Relaxed structures: HfTi2VO8

The outermost plane of O on both faces of a (001) film of HfTi2VO8 was replaced by S or Se. The film has 36 atoms in its cell. They relaxed, at the in-plane lattice that an earlier step gave it.

A (001) film of HfTi2VO8, about 10 Å thick (on the ordered crystal's own axes), spin-polarized, relaxed in PBEsol:
36
Lattice="5.9742 0 0 0 6.5336 0 0 0 22.1406" pbc="T T F"
O 2.987 3.267 6.505
O 0 3.267 6.649
O 1.615 1.239 7.594
O 4.359 1.239 7.594
Ti 1.557 3.267 7.625
Ti 4.418 3.267 7.625
O 1.615 5.294 7.594
O 4.359 5.294 7.594
Hf 0 0 7.845
V 2.987 0 7.988
O 2.987 3.267 9.014
O 0 3.267 9.223
O 2.987 0 9.743
O 0 0 9.771
Ti 1.465 0 11.07
Ti 4.51 0 11.07
O 1.424 1.902 11.07
O 4.551 1.902 11.07
V 0 3.267 11.07
Hf 2.987 3.267 11.07
O 1.424 4.632 11.07
O 4.551 4.632 11.07
O 0 0 12.37
O 2.987 0 12.397
O 0 3.267 12.918
O 2.987 3.267 13.126
V 2.987 0 14.152
Hf 0 0 14.295
O 1.615 1.239 14.546
O 4.359 1.239 14.546
Ti 1.557 3.267 14.515
Ti 4.418 3.267 14.515
O 1.615 5.294 14.546
O 4.359 5.294 14.546
O 0 3.267 15.492
O 2.987 3.267 15.636

A (001) film of HfTi2VO8, about 10 Å thick (on the ordered crystal's own axes), with S for the outermost O, spin-polarized, relaxed in PBEsol:
36
Lattice="5.9742 0 0 0 6.5336 0 0 0 22.1309" pbc="T T F"
S 0 3.267 5.896
S 2.987 3.267 5.879
O 1.628 1.248 7.675
O 4.347 1.248 7.675
Ti 1.502 3.267 7.727
Ti 4.472 3.267 7.727
O 1.628 5.286 7.675
O 4.347 5.286 7.675
Hf 0 0 7.823
V 2.987 0 8.017
O 0 3.267 9
O 2.987 3.267 8.977
O 0 0 9.757
O 2.987 0 9.778
Ti 1.463 0 11.065
Ti 4.511 0 11.065
O 1.405 1.932 11.065
O 4.569 1.932 11.065
V 0 3.267 11.065
Hf 2.987 3.267 11.065
O 1.405 4.602 11.065
O 4.569 4.602 11.065
O 0 0 12.374
O 2.987 0 12.353
O 0 3.267 13.131
O 2.987 3.267 13.154
V 2.987 0 14.114
Hf 0 0 14.307
Ti 1.502 3.267 14.404
Ti 4.472 3.267 14.404
O 1.628 1.248 14.456
O 4.347 1.248 14.456
O 1.628 5.286 14.456
O 4.347 5.286 14.456
S 0 3.267 16.235
S 2.987 3.267 16.252

A (001) film of HfTi2VO8, about 10 Å thick (on the ordered crystal's own axes), with Se for the outermost O, spin-polarized, relaxed in PBEsol:
36
Lattice="5.9742 0 0 0 6.5336 0 0 0 22.1309" pbc="T T F"
Se 0 3.267 5.686
Se 2.987 3.267 5.666
O 1.617 1.261 7.661
O 4.357 1.261 7.661
Ti 1.499 3.267 7.739
Ti 4.476 3.267 7.739
O 1.617 5.272 7.661
O 4.357 5.272 7.661
Hf 0 0 7.829
V 2.987 0 8.003
O 0 3.267 8.972
O 2.987 3.267 8.963
O 0 0 9.759
O 2.987 0 9.77
Ti 1.471 0 11.065
Ti 4.503 0 11.065
O 1.41 1.935 11.065
O 4.565 1.935 11.065
V 0 3.267 11.065
Hf 2.987 3.267 11.065
O 1.41 4.599 11.065
O 4.565 4.599 11.065
O 0 0 12.372
O 2.987 0 12.361
O 0 3.267 13.158
O 2.987 3.267 13.167
V 2.987 0 14.128
Hf 0 0 14.302
Ti 1.499 3.267 14.392
Ti 4.476 3.267 14.392
O 1.617 1.261 14.47
O 4.357 1.261 14.47
O 1.617 5.272 14.47
O 4.357 5.272 14.47
Se 0 3.267 16.445
Se 2.987 3.267 16.465
